Relaxed structures: Ti2MoRuN2

In Ti2MoRuN2, a fraction x of the Ti atoms was replaced by V. Every composition used one cell of 12 atoms with 4 of these sites, and the atoms and the lattice relaxed.

Ti2MoRuN2 (Imm2), relaxed in r2SCAN (our DFT code):
{"group": "Imm2", "cell": {"a": 4.17, "b": 4.208, "c": 8.085}, "sites": [["Mo", "2b", 0, 0.5, 0.5045], ["N", "2a", 0, 0, 0.9988], ["N", "2b", 0, 0.5, 0.7543], ["Ru", "2a", 0, 0, 0.7388], ["Ti", "2a", 0, 0, 0.2529], ["Ti", "2b", 0, 0.5, 0.0006]]}

Ti2MoRuN2 (started in Imm2), relaxed in PBEsol (our DFT code) (doubtful: it relaxed to a cell whose proportions differ from the given one's by over 8%):
{"group": "C2", "cell": {"a": 5.88, "b": 8.06, "c": 4.138, "beta": 134.71}, "sites": [["Mo", "2b", 0, 0.9941, 0.5], ["N", "2a", 0, 0.0018, 0], ["N", "2b", 0, 0.7458, 0.5], ["Ru", "2a", 0, 0.2593, 0], ["Ti", "2a", 0, 0.7489, 0], ["Ti", "2b", 0, 0.5001, 0.5]]}

Ti2MoRuN2 (started in Imm2), relaxed in optPBE-vdW (VASP):
{"group": "C2", "cell": {"a": 5.968, "b": 8.137, "c": 4.191, "beta": 134.6}, "sites": [["Mo", "2b", 0, 0.9953, 0.5], ["N", "2a", 0, 0.0016, 0], ["N", "2b", 0, 0.7453, 0.5], ["Ru", "2a", 0, 0.2626, 0], ["Ti", "2a", 0, 0.7469, 0], ["Ti", "2b", 0, 0.4984, 0.5]]}

Ti2MoRuN2 (started in Imm2), relaxed in HSE06 (our DFT code):
{"group": "C2", "cell": {"a": 5.88, "b": 8.068, "c": 4.157, "beta": 134.98}, "sites": [["Mo", "2b", 0, 0.4956, 0.5], ["N", "2a", 0, 0.0004, 0], ["N", "2b", 0, 0.2467, 0.5], ["Ru", "2a", 0, 0.2577, 0], ["Ti", "2a", 0, 0.7478, 0], ["Ti", "2b", 0, 0.0018, 0.5]]}

Ti3VMo2Ru2N4 (C2), relaxed in PBEsol (our DFT code) (doubtful: it relaxed to a cell whose proportions differ from the given one's by over 8%):
{"group": "C2", "cell": {"a": 5.856, "b": 7.99, "c": 5.85, "beta": 90.04}, "sites": [["Mo", "2a", 0, 0.2533, 0], ["Mo", "2b", 0, 0.7537, 0.5], ["N", "2a", 0, 0.5042, 0], ["N", "2b", 0, 0.0055, 0.5], ["N", "4c", 0.2454, 0.2486, 0.2538], ["Ru", "4c", 0.2483, 0.4901, 0.7469], ["Ti", "2a", 0, 0.7525, 0], ["Ti", "4c", 0.2439, 0.5037, 0.2558], ["V", "2b", 0, 0.246, 0.5]]}

Ti3VMo2Ru2N4 (C2), relaxed in optPBE-vdW (VASP):
{"group": "C2", "cell": {"a": 5.943, "b": 8.065, "c": 5.936, "beta": 90.26}, "sites": [["Mo", "2a", 0, 0.252, 0], ["Mo", "2b", 0, 0.7523, 0.5], ["N", "2a", 0, 0.5047, 0], ["N", "2b", 0, 0.0062, 0.5], ["N", "4c", 0.2457, 0.2485, 0.2535], ["Ru", "4c", 0.2482, 0.4864, 0.7468], ["Ti", "2a", 0, 0.7544, 0], ["Ti", "4c", 0.2439, 0.5057, 0.256], ["V", "2b", 0, 0.2489, 0.5]]}

TiVMoRuN2 (C2), relaxed in r2SCAN (our DFT code):
{"group": "C2", "cell": {"a": 5.891, "b": 7.833, "c": 4.132, "beta": 134.53}, "sites": [["Mo", "2b", 0, 0.0078, 0.5], ["N", "2a", 0, 0.9988, 0], ["N", "2b", 0, 0.7483, 0.5], ["Ru", "2a", 0, 0.2655, 0], ["Ti", "2b", 0, 0.4925, 0.5], ["V", "2a", 0, 0.7372, 0]]}

TiVMoRuN2 (started in C2), relaxed in PBEsol (our DFT code) (doubtful: it relaxed to a cell whose proportions differ from the given one's by over 8%):
{"group": "Imm2", "cell": {"a": 4.091, "b": 4.167, "c": 7.846}, "sites": [["Mo", "2b", 0, 0.5, 0.4958], ["N", "2a", 0, 0, 0.0001], ["N", "2b", 0, 0.5, 0.7529], ["Ru", "2a", 0, 0, 0.7366], ["Ti", "2b", 0, 0.5, 0.0072], ["V", "2a", 0, 0, 0.2574]]}

TiVMoRuN2 (C2), relaxed in optPBE-vdW (VASP):
{"group": "C2", "cell": {"a": 5.927, "b": 7.924, "c": 4.149, "beta": 134.42}, "sites": [["Mo", "2b", 0, 0.0061, 0.5], ["N", "2a", 0, 0.9993, 0], ["N", "2b", 0, 0.7475, 0.5], ["Ru", "2a", 0, 0.2658, 0], ["Ti", "2b", 0, 0.4921, 0.5], ["V", "2a", 0, 0.7392, 0]]}

TiVMoRuN2 (C2), relaxed in HSE06 (our DFT code):
{"group": "C2", "cell": {"a": 5.856, "b": 7.759, "c": 4.127, "beta": 134.79}, "sites": [["Mo", "2b", 0, 0.0096, 0.5], ["N", "2a", 0, 0.9999, 0], ["N", "2b", 0, 0.7487, 0.5], ["Ru", "2a", 0, 0.2659, 0], ["Ti", "2b", 0, 0.4915, 0.5], ["V", "2a", 0, 0.7343, 0]]}

TiV3Mo2Ru2N4 (C2), relaxed in PBEsol (our DFT code) (doubtful: it relaxed to a cell whose proportions differ from the given one's by over 8%):
{"group": "C2", "cell": {"a": 5.793, "b": 7.873, "c": 5.802, "beta": 90.25}, "sites": [["Mo", "4c", 0.2432, 0.004, 0.7402], ["N", "2a", 0, 0.9967, 0], ["N", "2b", 0, 0.4959, 0.5], ["N", "4c", 0.2458, 0.2473, 0.2539], ["Ru", "2a", 0, 0.2559, 0], ["Ru", "2b", 0, 0.7616, 0.5], ["Ti", "2a", 0, 0.7409, 0], ["V", "2b", 0, 0.2392, 0.5], ["V", "4c", 0.246, 0.0036, 0.2536]]}

TiV3Mo2Ru2N4 (C2), relaxed in optPBE-vdW (VASP):
{"group": "C2", "cell": {"a": 5.874, "b": 7.971, "c": 5.882, "beta": 90.12}, "sites": [["Mo", "4c", 0.243, 0.006, 0.7399], ["N", "2a", 0, 0.9958, 0], ["N", "2b", 0, 0.4945, 0.5], ["N", "4c", 0.2458, 0.2481, 0.254], ["Ru", "2a", 0, 0.2577, 0], ["Ru", "2b", 0, 0.7627, 0.5], ["Ti", "2a", 0, 0.7386, 0], ["V", "2b", 0, 0.2354, 0.5], ["V", "4c", 0.2466, 0.0035, 0.2532]]}

V2MoRuN2 (C2), relaxed in r2SCAN (our DFT code):
{"group": "C2", "cell": {"a": 5.79, "b": 7.892, "c": 4.087, "beta": 134.87}, "sites": [["Mo", "2b", 0, 0.486, 0.5], ["N", "2a", 0, 0.0116, 0], ["N", "2b", 0, 0.7467, 0.5], ["Ru", "2a", 0, 0.7442, 0], ["V", "2a", 0, 0.27, 0], ["V", "2b", 0, 0.9915, 0.5]]}

V2MoRuN2 (C2), relaxed in PBEsol (our DFT code) (doubtful: it relaxed to a cell whose proportions differ from the given one's by over 8%):
{"group": "C2", "cell": {"a": 5.751, "b": 7.872, "c": 4.055, "beta": 134.83}, "sites": [["Mo", "2b", 0, 0.4881, 0.5], ["N", "2a", 0, 0.0115, 0], ["N", "2b", 0, 0.747, 0.5], ["Ru", "2a", 0, 0.7465, 0], ["V", "2a", 0, 0.2657, 0], ["V", "2b", 0, 0.9912, 0.5]]}

V2MoRuN2 (C2), relaxed in optPBE-vdW (VASP):
{"group": "C2", "cell": {"a": 5.828, "b": 7.986, "c": 4.113, "beta": 134.88}, "sites": [["Mo", "2b", 0, 0.4863, 0.5], ["N", "2a", 0, 0.0126, 0], ["N", "2b", 0, 0.7462, 0.5], ["Ru", "2a", 0, 0.7451, 0], ["V", "2a", 0, 0.269, 0], ["V", "2b", 0, 0.9908, 0.5]]}

V2MoRuN2 (C2), relaxed in HSE06 (our DFT code):
{"group": "C2", "cell": {"a": 5.759, "b": 7.793, "c": 4.071, "beta": 134.96}, "sites": [["Mo", "2b", 0, 0.0147, 0.5], ["N", "2a", 0, 0.9918, 0], ["N", "2b", 0, 0.752, 0.5], ["Ru", "2a", 0, 0.2587, 0], ["V", "2a", 0, 0.7266, 0], ["V", "2b", 0, 0.5063, 0.5]]}
